Relaxed structures: Sb3Se3O

In Sb3Se3O, every Se atom was replaced by S or Te. Each began in the structure of Sb3Se3O, and the atoms and the lattice relaxed within its symmetry.

Sb3Se3O (P63/m), relaxed in SG4 (VASP):
{"group": "P6_3/m", "cell": {"a": 8.367, "c": 5.849}, "sites": [["O", "2c", "1/3", "2/3", 0.25], ["Sb", "6h", 0.0962, 0.3993, 0.25], ["Se", "6h", 0.0733, 0.3827, 0.75]]}

Sb3Se3O (P63/m), relaxed in LDA (SIESTA):
{"group": "P6_3/m", "cell": {"a": 8.391, "c": 5.906}, "sites": [["O", "2c", "1/3", "2/3", 0.25], ["Sb", "6h", 0.0963, 0.3947, 0.25], ["Se", "6h", 0.0742, 0.3812, 0.75]]}

Sb3S3O (P63/m), unstable to distortion according to a learned potential, relaxed in PBEsol (VASP):
{"group": "P6_3/m", "cell": {"a": 8.148, "c": 5.689}, "sites": [["O", "2c", "1/3", "2/3", 0.25], ["S", "6h", 0.0641, 0.3838, 0.75], ["Sb", "6h", 0.0866, 0.3963, 0.25]]}

Sb3S3O (P63/m), unstable to distortion according to a learned potential, relaxed in SG4 (VASP):
{"group": "P6_3/m", "cell": {"a": 8.121, "c": 5.659}, "sites": [["O", "2c", "1/3", "2/3", 0.25], ["S", "6h", 0.0652, 0.385, 0.75], ["Sb", "6h", 0.0859, 0.3961, 0.25]]}

Sb3S3O (P63/m), unstable to distortion according to a learned potential, relaxed in LDA (SIESTA):
{"group": "P6_3/m", "cell": {"a": 8.125, "c": 5.691}, "sites": [["O", "2c", "1/3", "2/3", 0.25], ["S", "6h", 0.0666, 0.3814, 0.75], ["Sb", "6h", 0.0861, 0.3898, 0.25]]}

Sb3Te3O (P63/m), relaxed in PBEsol (VASP):
{"group": "P6_3/m", "cell": {"a": 8.736, "c": 6.258}, "sites": [["O", "2c", "1/3", "2/3", 0.25], ["Sb", "6h", 0.1107, 0.4041, 0.25], ["Te", "6h", 0.0887, 0.3881, 0.75]]}

Sb3Te3O (P63/m), relaxed in SG4 (VASP):
{"group": "P6_3/m", "cell": {"a": 8.696, "c": 6.216}, "sites": [["O", "2c", "1/3", "2/3", 0.25], ["Sb", "6h", 0.1106, 0.4033, 0.25], ["Te", "6h", 0.091, 0.3918, 0.75]]}

Sb3Te3O (P63/m), held on the lattice of Sb3Se3O, relaxed in r2SCAN (VASP):
{"group": "P6_3/m", "cell": {"a": 8.483, "c": 5.966}, "sites": [["O", "2c", "1/3", "2/3", 0.25], ["Sb", "6h", 0.111, 0.3967, 0.25], ["Te", "6h", 0.0982, 0.397, 0.75]]}

Sb3Te3O (P63/m), held on the lattice of Sb3Se3O, relaxed in PBEsol (VASP):
{"group": "P6_3/m", "cell": {"a": 8.396, "c": 5.88}, "sites": [["O", "2c", "1/3", "2/3", 0.25], ["Sb", "6h", 0.1129, 0.3906, 0.25], ["Te", "6h", 0.1052, 0.4078, 0.75]]}

Sb3Te3O (P63/m), held on the lattice of Sb3Se3O, relaxed in SG4 (VASP):
{"group": "P6_3/m", "cell": {"a": 8.367, "c": 5.849}, "sites": [["O", "2c", "1/3", "2/3", 0.25], ["Sb", "6h", 0.1138, 0.389, 0.25], ["Te", "6h", 0.1073, 0.412, 0.75]]}
